Trigonal ZrTi2N3 from first principles

ZrTi2N3 was derived from ZrNb2N3 (R32; itself made from NbN by substitution) by replacing Nb by Ti.

How was it computed?
Structure relaxed by r2SCAN in our DFT code. Relaxed separately: PBEsol (our DFT code).

Computing times, on virtual CPUs of a shared AMD EPYC server
Method | k-points | One run
r2SCAN (our DFT code) | 8×8×8 | 1.8 min on 1 CPU
PBEsol (our DFT code) | 8×8×8 | 64 s on 1 CPU
SCAN+rVV10 (VASP) | 8×8×8 | not given
r2SCAN+D3(BJ)-ATM (our DFT code) | 8×8×8 | 2.2 min on 1 CPU
HSE06 (our DFT code) | 4×4×4 | 1.9 min on 1 CPU
PBEsol+DMFT (w2dynamics) | 8×8×8 | not given
One run is the wall time to compute the 12-atom cell from scratch, at fixed geometry with those k-points, plus any analysis of its bands, orbitals and charges, which differs between methods. DMFT's k-points and times are for primitive cells, which can have fewer atoms, and one run covers its bands and all the iterations of its loop.

The resistivity is only the part that phonons cause in a perfect, ordered crystal, by the Boltzmann equation with harmonic phonons and no thermal expansion. In tests, half of 74 compounds measured 1.1 to 2 times r2SCAN's value, or 1.2 to 2.1 times PBEsol's, in part from their defects. A quarter measured more, carbides often several times as much, and a few about a third less than was computed. The mean over directions is the inverse of the mean conductivity, and is near a polycrystal's value.

What does the calculation predict?
Property | Method and value
Formation energy (eV/atom) | r2SCAN gives −1.797, PBEsol gives −1.792
Volume per atom (Å³) | r2SCAN gives 10.37, PBEsol gives 10.15
Resistivity from phonons at 300 K (mean over directions), in μΩ cm | r2SCAN gives 25.3, PBEsol gives 18.7
Bulk modulus (GPa) | PBEsol gives 279

It has no band gap in r2SCAN, and the states at the Fermi level are mainly Ti d. Dynamical mean-field theory (PBEsol+DMFT in w2dynamics; U = 4.6 eV and J = 0.57 eV on Ti d; a static U of 6 eV on N p) describes the paramagnet at 600 K. Such results depend on U and J, and some true Mott insulators stay metals. The paramagnet is a Fermi liquid. It has a mass enhancement of 1.1 and no large unscreened d moment.

What is known of its stability?
At 0 K, r2SCAN finds no imaginary vibration in a supercell of 96 atoms.

Where are the atoms?
The crystal is trigonal (R32). Its primitive cell in extended XYZ format, in Å:
12
Lattice="2.6162 1.5105 5.2479 -2.6162 1.5105 5.2479 0 -3.021 5.2479" pbc="T T T"
N 0.851 -1.546 6.607
N -1.765 -0.036 9.137
N -1.765 0.036 6.607
N 0.851 1.546 9.137
N 0.914 1.51 6.607
N 0.914 -1.51 9.137
Zr 0 0 5.25
Zr 0 0 10.494
Ti 1.751 0 7.872
Ti -0.875 1.516 7.872
Ti 0 0 0
Ti -0.875 -1.516 7.872